Relaxed structures: CoFe

In CoFe, every Fe atom was replaced by Al, Ti or Pt. Each began in the structure of CoFe, and the atoms and the lattice relaxed within its symmetry.

CoAl (Pm-3m), held on the lattice of CoFe, spin-polarized, relaxed in PBE (GPAW):
{"group": "Pm-3m", "cell": {"a": 2.85}, "sites": [["Al", "1a", 0, 0, 0], ["Co", "1b", 0.5, 0.5, 0.5]]}
